Relaxed structures: U2Cu4As5

Films of U2Cu4As5 with (101) faces were cut to different thicknesses. Each has the bulk's composition, and bare surfaces. Indices refer to the conventional cell of the ordered crystal (I4/mmm). The in-plane lattice was held at the bulk's, and all atoms relaxed.

U2Cu4As5 (I4/mmm), spin-polarized, relaxed in PBEsol:
{"group": "I4/mmm", "cell": {"a": 3.938, "c": 23.818}, "sites": [["As", "2a", 0, 0, 0], ["As", "4d", 0, 0.5, 0.25], ["As", "4e", 0, 0, 0.3757], ["Cu", "8g", 0, 0.5, 0.058], ["U", "4e", 0, 0, 0.1573]]}

U2Cu4As5 (I4/mmm), spin-polarized, relaxed in r2SCAN:
{"group": "I4/mmm", "cell": {"a": 3.982, "c": 24.664}, "sites": [["As", "2a", 0, 0, 0], ["As", "4d", 0, 0.5, 0.25], ["As", "4e", 0, 0, 0.3809], ["Cu", "8g", 0, 0.5, 0.056], ["U", "4e", 0, 0, 0.1579]]}

The (101) surface of U2Cu4As5 (I4/mmm), 3.9 Å film, spin-polarized, relaxed in PBEsol:
11
Lattice="3.9381 0 0 -1.9691 12.0706 0 0 0 16.435" pbc="T T F"
As 1.969 2.496 6.463
Cu 0 1.175 6.579
As 0 5.975 6.846
Cu 1.969 0.581 7.906
U 0 3.6 8.141
As 1.969 11.428 8.217
U 1.969 7.186 8.294
Cu 0 10.205 8.529
As 1.969 4.81 9.589
Cu 1.969 9.611 9.856
As 0 8.29 9.972

The (101) surface of U2Cu4As5 (I4/mmm), 3.9 Å film, spin-polarized, relaxed in r2SCAN (doubtful):
11
Lattice="3.9825 0 0 -1.9912 12.4898 0 0 0 16.435" pbc="T T F"
As 1.991 2.424 6.414
Cu 0 1.173 6.574
As 0 6.252 6.816
Cu 1.991 0.493 7.796
U 0 3.789 8.066
As 1.991 11.825 8.217
U 1.991 7.371 8.369
Cu 0 10.668 8.639
As 1.991 4.909 9.619
Cu 1.991 9.987 9.861
As 0 8.736 10.021

The (101) surface of U2Cu4As5 (I4/mmm), 7.8 Å film, spin-polarized, relaxed in PBEsol:
22
Lattice="3.9381 0 0 -1.9691 12.0706 0 0 0 20.3203" pbc="T T F"
As 1.969 2.379 6.589
Cu 0 0.98 6.798
As 0 6.059 7.289
As 1.969 10.822 7.749
U 1.969 7.926 8.116
Cu 1.969 0.561 8.219
U 0 3.327 8.442
Cu 0 10.313 9.072
As 1.969 5.343 9.311
Cu 0 0.243 9.746
As 0 8.104 10.129
As 1.969 2.039 10.192
Cu 1.969 9.901 10.574
As 0 4.8 11.009
Cu 0 11.901 11.249
U 1.969 6.817 11.878
Cu 0 9.583 12.102
U 0 2.217 12.204
As 1.969 11.392 12.571
As 1.969 4.085 13.031
Cu 1.969 9.164 13.522
As 0 7.765 13.731

The (101) surface of U2Cu4As5 (I4/mmm), 11.7 Å film, spin-polarized, relaxed in PBEsol:
33
Lattice="3.9381 0 0 -1.9691 12.0706 0 0 0 24.2057" pbc="T T F"
Cu 0 1.105 6.847
As 1.969 2.491 6.772
As 0 5.808 7.297
As 1.969 10.943 7.633
U 1.969 7.818 7.861
Cu 1.969 0.59 8.333
Cu 0 10.182 8.598
U 0 3.213 8.705
As 1.969 5.338 9.291
As 0 8.114 9.876
Cu 0 0.229 9.994
Cu 1.969 9.739 10.032
As 1.969 1.883 10.44
As 0 4.963 11.1
U 1.969 7.117 11.699
Cu 1.969 0.07 12.149
Cu 0 9.431 12.057
As 1.969 10.786 12.103
U 0 2.384 12.506
As 1.969 4.538 13.105
As 0 7.618 13.766
Cu 1.969 9.272 14.212
Cu 1.969 11.833 14.174
As 1.969 1.387 14.329
As 0 4.163 14.914
U 1.969 6.288 15.501
Cu 0 11.389 15.608
Cu 0 8.911 15.872
U 0 1.683 16.344
As 1.969 10.629 16.573
As 1.969 3.693 16.909
As 0 7.01 17.433
Cu 1.969 8.396 17.359
